Relaxed structures: Ca2Mg5As3N2

In Ca2Mg5As3N2, one As atom in 12 (12-fold site) was replaced by Si or Sn. All runs used one cell of 48 atoms, in which the atoms and the lattice relaxed.

Ca2Mg5As3N2 (I4/mmm), relaxed in r2SCAN:
{"group": "I4/mmm", "cell": {"a": 4.221, "c": 23.571}, "sites": [["As", "2b", 0, 0, 0.5], ["As", "4e", 0, 0, 0.3244], ["Ca", "4e", 0, 0, 0.1943], ["Mg", "2a", 0, 0, 0], ["Mg", "8g", 0, 0.5, 0.0911], ["N", "4e", 0, 0, 0.0883]]}

Ca2Mg5As3N2 (I4/mmm), relaxed in PBEsol:
{"group": "I4/mmm", "cell": {"a": 4.213, "c": 23.431}, "sites": [["As", "2b", 0, 0, 0.5], ["As", "4e", 0, 0, 0.3237], ["Ca", "4e", 0, 0, 0.1944], ["Mg", "2a", 0, 0, 0], ["Mg", "8g", 0, 0.5, 0.0915], ["N", "4e", 0, 0, 0.0891]]}

Ca2Mg5As3N2 (started in I4/mmm), relaxed in HSE06:
{"group": "C2/m", "cell": {"a": 5.973, "b": 5.974, "c": 12.163, "beta": 104.21}, "sites": [["As", "2b", 0, 0.5, 0], ["As", "4i", 0.1756, 0.5, 0.3512], ["Ca", "4i", 0.1938, 0, 0.3878], ["Mg", "2a", 0, 0, 0], ["Mg", "8j", 0.1591, 0.25, 0.8182], ["N", "4i", 0.0882, 0, 0.1765]]}

Ca2Mg5As3N2 (I4/mmm), relaxed in HSE12s:
{"group": "I4/mmm", "cell": {"a": 4.216, "c": 23.569}, "sites": [["As", "2b", 0, 0, 0.5], ["As", "4e", 0, 0, 0.3244], ["Ca", "4e", 0, 0, 0.1936], ["Mg", "2a", 0, 0, 0], ["Mg", "8g", 0, 0.5, 0.0907], ["N", "4e", 0, 0, 0.088]]}

Si substituting for As (12-fold site) in Ca2Mg5As3N2 (I4/mmm), 1 in 12, relaxed in r2SCAN:
{"group": "C2/m", "cell": {"a": 11.944, "b": 11.94, "c": 12.18, "beta": 104.2}, "sites": [["As", "2b", 0, 0.5, 0], ["As", "4e", 0.25, 0.25, 0], ["As", "4i", 0.0872, 0, 0.3487], ["As", "4i", 0.0875, 0.5, 0.3497], ["As", "8j", 0.1618, 0.2499, 0.6474], ["Ca", "4i", 0.1523, 0.5, 0.6105], ["Ca", "4i", 0.1528, 0, 0.6105], ["Ca", "8j", 0.0976, 0.2502, 0.3901], ["Mg", "4g", 0, 0.2567, 0], ["Mg", "4i", 0.2437, 0.5, 0], ["Mg", "8j", 0.0792, 0.3749, 0.8167], ["Mg", "8j", 0.0804, 0.127, 0.8136], ["Mg", "8j", 0.1709, 0.3749, 0.1834], ["Mg", "8j", 0.1736, 0.1271, 0.1864], ["N", "4i", 0.205, 0, 0.8238], ["N", "4i", 0.2069, 0.5, 0.8238], ["N", "8j", 0.044, 0.2489, 0.1759], ["Si", "2a", 0, 0, 0]]}

Si substituting for As (12-fold site) in Ca2Mg5As3N2 (I4/mmm), 1 in 12, relaxed in PBEsol:
{"group": "C2/m", "cell": {"a": 11.915, "b": 11.912, "c": 12.113, "beta": 104.25}, "sites": [["As", "2b", 0, 0.5, 0], ["As", "4e", 0.25, 0.25, 0], ["As", "4i", 0.0875, 0, 0.3502], ["As", "4i", 0.088, 0.5, 0.3514], ["As", "8j", 0.1615, 0.2499, 0.6462], ["Ca", "4i", 0.1523, 0.5, 0.6105], ["Ca", "4i", 0.1528, 0, 0.6104], ["Ca", "8j", 0.0975, 0.2503, 0.3899], ["Mg", "4g", 0, 0.2556, 0], ["Mg", "4i", 0.2446, 0.5, 0.0001], ["Mg", "8j", 0.079, 0.3749, 0.8161], ["Mg", "8j", 0.0801, 0.1267, 0.8136], ["Mg", "8j", 0.171, 0.375, 0.184], ["Mg", "8j", 0.1732, 0.1267, 0.1864], ["N", "4i", 0.2048, 0, 0.8222], ["N", "4i", 0.2063, 0.5, 0.8222], ["N", "8j", 0.0444, 0.2492, 0.1775], ["Si", "2a", 0, 0, 0]]}

Si substituting for As (12-fold site) in Ca2Mg5As3N2 (I4/mmm), 1 in 12, relaxed in HSE06:
{"group": "C2/m", "cell": {"a": 11.968, "b": 11.949, "c": 12.182, "beta": 104.25}, "sites": [["As", "2b", 0, 0.5, 0], ["As", "4e", 0.25, 0.25, 0], ["As", "4i", 0.0863, 0, 0.345], ["As", "4i", 0.0875, 0.5, 0.3492], ["As", "8j", 0.1616, 0.2497, 0.6466], ["Ca", "4i", 0.1517, 0.5, 0.6105], ["Ca", "4i", 0.1533, 0, 0.6107], ["Ca", "8j", 0.0976, 0.2507, 0.39], ["Mg", "4g", 0, 0.2591, 0], ["Mg", "4i", 0.2433, 0.5, 0.0001], ["Mg", "8j", 0.0787, 0.3754, 0.8169], ["Mg", "8j", 0.0819, 0.1287, 0.8117], ["Mg", "8j", 0.1704, 0.3755, 0.1833], ["Mg", "8j", 0.1762, 0.129, 0.1885], ["N", "4i", 0.2048, 0, 0.8242], ["N", "4i", 0.2075, 0.5, 0.8245], ["N", "8j", 0.0437, 0.248, 0.1747], ["Si", "2a", 0, 0, 0]]}

Si substituting for As (12-fold site) in Ca2Mg5As3N2 (I4/mmm), 1 in 12, relaxed in HSE12s:
{"group": "C2/m", "cell": {"a": 11.942, "b": 11.928, "c": 12.173, "beta": 104.23}, "sites": [["As", "2b", 0, 0.5, 0], ["As", "4e", 0.25, 0.25, 0], ["As", "4i", 0.0863, 0, 0.3451], ["As", "4i", 0.0875, 0.5, 0.3493], ["As", "8j", 0.1616, 0.2497, 0.6469], ["Ca", "4i", 0.1519, 0.5, 0.611], ["Ca", "4i", 0.1534, 0, 0.6113], ["Ca", "8j", 0.0974, 0.2506, 0.3895], ["Mg", "4g", 0, 0.259, 0], ["Mg", "4i", 0.2427, 0.5, 0.0001], ["Mg", "8j", 0.0787, 0.3754, 0.8171], ["Mg", "8j", 0.0819, 0.1287, 0.8123], ["Mg", "8j", 0.1703, 0.3755, 0.183], ["Mg", "8j", 0.1759, 0.1289, 0.188], ["N", "4i", 0.205, 0, 0.8247], ["N", "4i", 0.2075, 0.5, 0.8248], ["N", "8j", 0.0437, 0.2482, 0.1745], ["Si", "2a", 0, 0, 0]]}

Sn substituting for As (12-fold site) in Ca2Mg5As3N2 (I4/mmm), 1 in 12, relaxed in r2SCAN:
{"group": "C2/m", "cell": {"a": 11.979, "b": 11.971, "c": 12.213, "beta": 104.2}, "sites": [["As", "2b", 0, 0.5, 0], ["As", "4e", 0.25, 0.25, 0], ["As", "4i", 0.0867, 0, 0.3469], ["As", "4i", 0.0875, 0.5, 0.3491], ["As", "8j", 0.1616, 0.2498, 0.6464], ["Ca", "4i", 0.1518, 0.5, 0.6092], ["Ca", "4i", 0.1526, 0, 0.6088], ["Ca", "8j", 0.0979, 0.2504, 0.3913], ["Mg", "4g", 0, 0.2636, 0], ["Mg", "4i", 0.2369, 0.5, 0], ["Mg", "8j", 0.0782, 0.3752, 0.8144], ["Mg", "8j", 0.082, 0.1297, 0.8089], ["Mg", "8j", 0.1711, 0.3753, 0.1857], ["Mg", "8j", 0.1776, 0.1298, 0.191], ["N", "4i", 0.2049, 0, 0.8241], ["N", "4i", 0.207, 0.5, 0.824], ["N", "8j", 0.0439, 0.2486, 0.1754], ["Sn", "2a", 0, 0, 0]]}

Sn substituting for As (12-fold site) in Ca2Mg5As3N2 (I4/mmm), 1 in 12, relaxed in PBEsol:
{"group": "C2/m", "cell": {"a": 11.949, "b": 11.942, "c": 12.15, "beta": 104.24}, "sites": [["As", "2b", 0, 0.5, 0], ["As", "4e", 0.25, 0.25, 0], ["As", "4i", 0.0871, 0, 0.3485], ["As", "4i", 0.088, 0.5, 0.351], ["As", "8j", 0.1612, 0.2498, 0.645], ["Ca", "4i", 0.1518, 0.5, 0.6093], ["Ca", "4i", 0.1526, 0, 0.6087], ["Ca", "8j", 0.0978, 0.2504, 0.3911], ["Mg", "4g", 0, 0.2628, 0], ["Mg", "4i", 0.2376, 0.5, 0], ["Mg", "8j", 0.0779, 0.3753, 0.8137], ["Mg", "8j", 0.0817, 0.1294, 0.8088], ["Mg", "8j", 0.1713, 0.3753, 0.1864], ["Mg", "8j", 0.1773, 0.1295, 0.1911], ["N", "4i", 0.2047, 0, 0.8226], ["N", "4i", 0.2064, 0.5, 0.8225], ["N", "8j", 0.0443, 0.2488, 0.1769], ["Sn", "2a", 0, 0, 0]]}

Sn substituting for As (12-fold site) in Ca2Mg5As3N2 (I4/mmm), 1 in 12, relaxed in HSE06:
{"group": "C2/m", "cell": {"a": 11.996, "b": 11.974, "c": 12.22, "beta": 104.21}, "sites": [["As", "2b", 0, 0.5, 0], ["As", "4e", 0.25, 0.25, 0], ["As", "4i", 0.0858, 0, 0.3434], ["As", "4i", 0.0876, 0.5, 0.3487], ["As", "8j", 0.1614, 0.2497, 0.6458], ["Ca", "4i", 0.1512, 0.5, 0.6091], ["Ca", "4i", 0.153, 0, 0.6087], ["Ca", "8j", 0.0979, 0.2507, 0.3912], ["Mg", "4g", 0, 0.2662, 0], ["Mg", "4i", 0.2352, 0.5, 0], ["Mg", "8j", 0.0776, 0.3756, 0.8141], ["Mg", "8j", 0.0832, 0.1311, 0.8073], ["Mg", "8j", 0.1709, 0.3756, 0.186], ["Mg", "8j", 0.1797, 0.1312, 0.1926], ["N", "4i", 0.2046, 0, 0.8251], ["N", "4i", 0.2076, 0.5, 0.8249], ["N", "8j", 0.0435, 0.2475, 0.1739], ["Sn", "2a", 0, 0, 0]]}

Sn substituting for As (12-fold site) in Ca2Mg5As3N2 (I4/mmm), 1 in 12, relaxed in HSE12s:
{"group": "C2/m", "cell": {"a": 11.975, "b": 11.956, "c": 12.204, "beta": 104.21}, "sites": [["As", "2b", 0, 0.5, 0], ["As", "4e", 0.25, 0.25, 0], ["As", "4i", 0.0857, 0, 0.3429], ["As", "4i", 0.0876, 0.5, 0.3486], ["As", "8j", 0.1614, 0.2497, 0.646], ["Ca", "4i", 0.1514, 0.5, 0.6096], ["Ca", "4i", 0.1532, 0, 0.6094], ["Ca", "8j", 0.0978, 0.2507, 0.3907], ["Mg", "4g", 0, 0.266, 0], ["Mg", "4i", 0.2352, 0.5, 0], ["Mg", "8j", 0.0777, 0.3756, 0.8144], ["Mg", "8j", 0.0834, 0.1312, 0.8077], ["Mg", "8j", 0.1708, 0.3757, 0.1857], ["Mg", "8j", 0.1796, 0.1313, 0.1922], ["N", "4i", 0.2048, 0, 0.8254], ["N", "4i", 0.2076, 0.5, 0.8252], ["N", "8j", 0.0435, 0.2477, 0.1737], ["Sn", "2a", 0, 0, 0]]}
